Trigonal Si2HfCN2 from first principles

This crystal was derived from Ti2HfCN2 (P3m1; itself made from TiN by substitution) by replacing Ti by Si.

How was it computed?
PBE: plane-wave DFT (VASP), gave the structure
SevenNet-l3i5: machine-learned potential, relaxed for itself

Computing times, on virtual CPUs of a shared server
Method | k-points | One run
PBE (VASP) | 14×14×3 | 2.4 min on 8 CPUs
SevenNet-l3i5 | n/a | 1.5 s on 1 CPU
One run is the wall time to compute the 12-atom cell from scratch, at fixed geometry with those k-points, plus any analysis of its bands, orbitals and charges, which differs between methods.

An atom moved by 1.5 Å as the cell relaxed, so its bonds may not be those that it was built with. A machine-learned potential finds that this structure, once disturbed, distorts and gains at least 148 meV per atom. The density of states is a broadened average over interpolated bands, and can be 20% or more from the value at the Fermi level itself. The formation energy's elemental references include diamond-cubic C.

Where are the atoms?
The crystal is trigonal (P3m1). Its primitive cell in extended XYZ format, in Å:
12
Lattice="0 1.4868 -2.5752 0 1.4868 2.5752 17.569 0 0" pbc="T T T"
C 1.675 1.487 -0.858
C 9.735 1.487 -0.858
N 3.875 0 0
N 6.813 1.487 0.858
N 14.78 0 0
N 17.029 1.487 0.858
Si 0.412 0 0
Si 2.736 1.487 0.858
Si 10.659 1.487 0.858
Si 15.291 1.487 -0.858
Hf 5.45 1.487 -0.858
Hf 8.173 0 0

What is known of its stability?
At 0 K, SevenNet-l3i5 finds it unstable, with imaginary vibration at the zone centre (down to 192i cm⁻¹).

What does the calculation predict?
Property | PBE | SevenNet-l3i5
Formation energy (eV/atom) | −0.405 | −0.430
Volume per atom (Å³) | 11.21 | 10.98
Density of states within 0.4 eV of E_F (states/eV per atom) | 0.14 | n/a

It has no band gap in PBE.